CdHg4S4Te (R3m)

This crystal was derived from CdZn4S4Te (R3m; itself made from ZnS by substitution) by replacing Zn by Hg.

How was it computed?
VASP relaxed the cell in PBE, with PBE PAW potentials (S, Cd, Te, Hg), a 450 eV cutoff, Gaussian smearing of 0.02 eV. A copy was also relaxed with the machine-learned potential MACE-MPA-0.

Computing times, on virtual CPUs of a shared server
Method | k-points | One run
PBE (VASP) | 7×7×7 | 4.5 min on 2 CPUs
MACE-MPA-0 | n/a | under 1 s on 1 CPU
One run is the wall time to compute the 10-atom cell from scratch, at fixed geometry with those k-points, plus any analysis of its bands, orbitals and charges, which differs between methods.

The formation energy's elemental references include the S8 molecule.

Where are the atoms?
The crystal is trigonal (R3m). Its primitive cell in fractional coordinates:
a, b, c = 4.322, 4.322, 17.893 Å; α, β, γ = 90°, 96.94°, 120°
S 0.6324 0.3162 0.9486
S 0.8368 0.9184 0.7552
S 0.0414 0.5207 0.5622
S 0.0914 0.0457 0.1371
Hg 0.5343 0.2671 0.8014
Hg 0.739 0.8695 0.6085
Hg 0.945 0.4725 0.4175
Hg 0.4554 0.7277 0.1831
Cd 0.9942 0.9971 0.9913
Te 0.5634 0.7817 0.3451

Cd has 4 S at 2.58 to 2.61 Å.

What is known of its stability?
At 0 K, MACE-MPA-0 finds no imaginary vibration in a supercell of 40 atoms.

What does the calculation predict?
Method | Formation energy (eV/atom) | Volume per atom (Å³) | Bulk modulus (GPa)
PBE | −0.206 | 28.66 | n/a
MACE-MPA-0 | −0.224 | 28.84 | 43

It has no band gap in PBE. The force field Stillinger-Weber disagrees on the volume per atom, giving 26.51 Å³.